Relaxed structures: La3CoAl3Sn2

Films of La3CoAl3Sn2 with (10-10) faces were cut to different thicknesses. Each has the bulk's composition, and bare surfaces. Indices refer to the conventional cell of the ordered crystal (P-62m). The in-plane lattice was held at the bulk's, and all atoms relaxed.

La3CoAl3Sn2 (P-62m), relaxed in PBEsol:
{"group": "P-62m", "cell": {"a": 7.395, "c": 4.458}, "sites": [["Al", "3g", 0, 0.2141, 0.5], ["Co", "1a", 0, 0, 0], ["La", "3f", 0, 0.6175, 0], ["Sn", "2d", "1/3", "2/3", 0.5]]}

The (10-10) surface of La3CoAl3Sn2 (P-62m), 6.4 Å film, relaxed in r2SCAN:
9
Lattice="7.4987 0 0 0 4.5029 0 0 0 17.8991" pbc="T T F"
La 2.485 0 6.536
Sn 0.035 2.251 6.657
Al 4.532 2.251 7.669
Co 3.425 0 8.95
La 6.737 0 8.95
Al 1.978 2.251 8.95
Al 4.532 2.251 10.23
Sn 0.035 2.251 11.242
La 2.485 0 11.363

The (10-10) surface of La3CoAl3Sn2 (P-62m), 6.4 Å film, relaxed in PBEsol:
9
Lattice="7.3948 0 0 0 4.4584 0 0 0 17.8991" pbc="T T F"
La 2.455 0 6.559
Sn 0.024 2.229 6.672
Al 4.488 2.229 7.668
Co 3.365 0 8.95
La 6.647 0 8.95
Al 1.936 2.229 8.95
Al 4.488 2.229 10.231
Sn 0.024 2.229 11.227
La 2.455 0 11.34

The (10-10) surface of La3CoAl3Sn2 (P-62m), 12.8 Å film, relaxed in r2SCAN:
18
Lattice="7.4987 0 0 0 4.5029 0 0 0 24.3031" pbc="T T F"
La 2.423 0 6.524
Sn 0.111 2.251 6.726
Al 4.471 2.251 7.759
La 6.623 0 8.85
Al 2.046 2.251 8.908
Co 3.667 0 9.09
Al 4.553 2.251 10.384
Sn 0.013 2.251 11.062
La 2.338 0 11.401
La 6.088 0 12.902
Sn 3.762 2.251 13.242
Al 0.803 2.251 13.919
Co 7.417 0 15.213
Al 5.795 2.251 15.395
La 2.874 0 15.453
Al 0.721 2.251 16.544
Sn 3.861 2.251 17.577
La 6.173 0 17.779

The (10-10) surface of La3CoAl3Sn2 (P-62m), 12.8 Å film, relaxed in PBEsol:
18
Lattice="7.3948 0 0 0 4.4584 0 0 0 24.3031" pbc="T T F"
La 2.395 0 6.604
Sn 0.069 2.229 6.773
Al 4.447 2.229 7.776
La 6.545 0 8.903
Al 2.017 2.229 8.949
Co 3.595 0 9.119
Al 4.503 2.229 10.413
Sn 0.013 2.229 11.075
La 2.299 0 11.418
La 5.996 0 12.885
Sn 3.71 2.229 13.228
Al 0.806 2.229 13.89
Co 7.293 0 15.184
La 2.848 0 15.4
Al 5.714 2.229 15.354
Al 0.75 2.229 16.527
Sn 3.766 2.229 17.53
La 6.092 0 17.699

The (10-10) surface of La3CoAl3Sn2 (P-62m), 19.2 Å film, relaxed in r2SCAN:
27
Lattice="7.4987 0 0 0 4.5029 0 0 0 30.7071" pbc="T T F"
La 2.436 0 6.472
Sn 0.12 2.251 6.668
Al 4.474 2.251 7.694
La 6.622 0 8.791
Al 2.047 2.251 8.868
Co 3.694 0 9.066
Al 4.549 2.251 10.321
Sn 0.003 2.251 11.023
La 2.321 0 11.349
La 6.071 0 12.854
Sn 3.752 2.251 13.214
Al 0.778 2.251 13.977
La 2.847 0 15.354
Co 7.49 0 15.354
Al 5.913 2.251 15.354
Al 0.778 2.251 16.73
Sn 3.752 2.251 17.493
La 6.071 0 17.853
La 2.321 0 19.358
Sn 0.003 2.251 19.684
Al 4.549 2.251 20.386
Co 3.694 0 21.641
Al 2.047 2.251 21.839
La 6.622 0 21.916
Al 4.474 2.251 23.013
Sn 0.12 2.251 24.039
La 2.436 0 24.235

The (10-10) surface of La3CoAl3Sn2 (P-62m), 19.2 Å film, relaxed in PBEsol:
27
Lattice="7.3948 0 0 0 4.4584 0 0 0 30.7071" pbc="T T F"
La 2.407 0 6.598
Sn 0.078 2.229 6.755
Al 4.449 2.229 7.767
La 6.545 0 8.889
Al 2.012 2.229 8.953
Co 3.615 0 9.137
Al 4.501 2.229 10.402
Sn 0 2.229 11.08
La 2.28 0 11.413
La 5.985 0 12.891
Sn 3.7 2.229 13.239
Al 0.785 2.229 13.975
La 2.818 0 15.354
Co 7.385 0 15.354
Al 5.82 2.229 15.354
Al 0.785 2.229 16.732
Sn 3.7 2.229 17.469
La 5.985 0 17.816
La 2.28 0 19.294
Sn 0 2.229 19.628
Al 4.501 2.229 20.305
Co 3.615 0 21.57
La 6.545 0 21.818
Al 2.012 2.229 21.754
Al 4.449 2.229 22.94
Sn 0.078 2.229 23.952
La 2.407 0 24.109
